Relaxed structures: ScTiCu4Al2

One point defect at a time was put into ScTiCu4Al2: Cu vacancy; Sc-on-Cu antisite. The perfect cell has 32 atoms. Its lattice was held, and the atoms relaxed.

ScTiCu4Al2 (P4/mmm), relaxed in PBEsol:
{"group": "P4/mmm", "cell": {"a": 4.282, "c": 6.004}, "sites": [["Al", "1b", 0, 0, 0.5], ["Al", "1c", 0.5, 0.5, 0], ["Cu", "4i", 0, 0.5, 0.2621], ["Sc", "1a", 0, 0, 0], ["Ti", "1d", 0.5, 0.5, 0.5]]}

A neutral Cu vacancy in ScTiCu4Al2 (P4/mmm), 32-atom cell, relaxed in r2SCAN:
{"group": "Imm2", "cell": {"a": 8.601, "b": 8.601, "c": 12.068}, "sites": [["Al", "4c", 0.248, 0, 0.0001], ["Al", "4c", 0.249, 0.5, 0.9992], ["Al", "4d", 0, 0.2517, 0.7503], ["Al", "4d", 0, 0.2536, 0.2512], ["Cu", "2a", 0, 0, 0.3832], ["Cu", "2a", 0, 0, 0.6183], ["Cu", "2a", 0, 0, 0.8796], ["Cu", "2b", 0, 0.5, 0.115], ["Cu", "2b", 0, 0.5, 0.3822], ["Cu", "2b", 0, 0.5, 0.622], ["Cu", "2b", 0, 0.5, 0.8798], ["Cu", "8e", 0.2455, 0.253, 0.8815], ["Cu", "8e", 0.2482, 0.2485, 0.6184], ["Sc", "4c", 0.2361, 0, 0.2438], ["Sc", "4c", 0.2488, 0.5, 0.2506], ["Ti", "4d", 0, 0.2388, 0.0064], ["Ti", "4d", 0, 0.2515, 0.4989]]}

A neutral Cu vacancy in ScTiCu4Al2 (P4/mmm), 32-atom cell, relaxed in PBEsol:
{"group": "Imm2", "cell": {"a": 8.565, "b": 8.565, "c": 12.007}, "sites": [["Al", "4c", 0.2469, 0, 0.0005], ["Al", "4c", 0.249, 0.5, 0.9991], ["Al", "4d", 0, 0.2519, 0.7504], ["Al", "4d", 0, 0.2529, 0.2509], ["Cu", "2a", 0, 0, 0.3834], ["Cu", "2a", 0, 0, 0.6187], ["Cu", "2a", 0, 0, 0.8784], ["Cu", "2b", 0, 0.5, 0.1152], ["Cu", "2b", 0, 0.5, 0.3824], ["Cu", "2b", 0, 0.5, 0.6221], ["Cu", "2b", 0, 0.5, 0.8799], ["Cu", "8e", 0.2455, 0.253, 0.8813], ["Cu", "8e", 0.2476, 0.248, 0.6187], ["Sc", "4c", 0.2358, 0, 0.2437], ["Sc", "4c", 0.2483, 0.5, 0.2507], ["Ti", "4d", 0, 0.2384, 0.0065], ["Ti", "4d", 0, 0.2516, 0.4988]]}

A neutral Sc-on-Cu antisite in ScTiCu4Al2 (P4/mmm), 32-atom cell, relaxed in r2SCAN:
32
Lattice="4.3007 4.3007 6.034 -4.3007 4.3007 -6.034 -4.3007 4.3007 6.034" pbc="T T T"
Cu -2.164 4.273 -1.585
Cu -4.301 6.451 -1.626
Sc -4.301 4.333 0.022
Al -6.429 6.451 0.018
Al -2.172 6.451 0.018
Sc -4.301 8.569 0.022
Sc 0 2.15 1.516
Cu -2.1 4.235 1.584
Cu -4.301 6.451 1.585
Cu 0 6.451 1.612
Cu -6.502 8.667 1.584
Cu -2.1 8.667 1.584
Al -4.301 4.326 3.003
Ti -6.421 6.451 2.99
Ti -2.18 6.451 2.99
Al -4.301 8.576 3.003
Al 0 4.386 3.072
Al 0 8.516 3.072
Ti -6.372 10.752 3.098
Ti -2.229 10.752 3.098
Cu -2.137 4.328 4.449
Cu 2.137 4.328 4.449
Cu -2.137 8.574 4.449
Cu -4.301 10.752 4.439
Cu 0 6.451 4.465
Cu -4.301 6.451 4.551
Al -2.053 6.451 5.957
Al 2.053 6.451 5.957
Sc -4.301 8.701 5.978
Sc -4.301 12.802 5.978
Cu 0 6.451 7.597
Cu -2.201 8.536 7.618

A neutral Sc-on-Cu antisite in ScTiCu4Al2 (P4/mmm), 32-atom cell, relaxed in PBEsol:
32
Lattice="4.2823 4.2823 6.0035 -4.2823 4.2823 -6.0035 -4.2823 4.2823 6.0035" pbc="T T T"
Cu -2.153 4.259 -1.574
Cu -4.282 6.423 -1.612
Sc -4.282 4.312 0.02
Al -6.402 6.423 0.017
Al -2.163 6.423 0.017
Sc -4.282 8.535 0.02
Sc 0 2.141 1.509
Cu -2.094 4.222 1.573
Cu -4.282 6.423 1.575
Cu 0 6.423 1.598
Cu -6.471 8.625 1.573
Cu -2.094 8.625 1.573
Al -4.282 4.306 2.988
Ti -6.396 6.423 2.978
Ti -2.169 6.423 2.978
Al -4.282 8.541 2.988
Al 0 4.364 3.054
Al 0 8.482 3.054
Ti -6.352 10.706 3.074
Ti -2.213 10.706 3.074
Cu -2.129 4.306 4.429
Cu 2.129 4.306 4.429
Cu 0 6.423 4.444
Cu -2.129 8.541 4.429
Cu -4.282 10.706 4.422
Cu -4.282 6.423 4.524
Al -2.047 6.423 5.93
Al 2.047 6.423 5.93
Sc -4.282 8.658 5.951
Sc -4.282 12.754 5.951
Cu 0 6.423 7.559
Cu -2.188 8.505 7.576
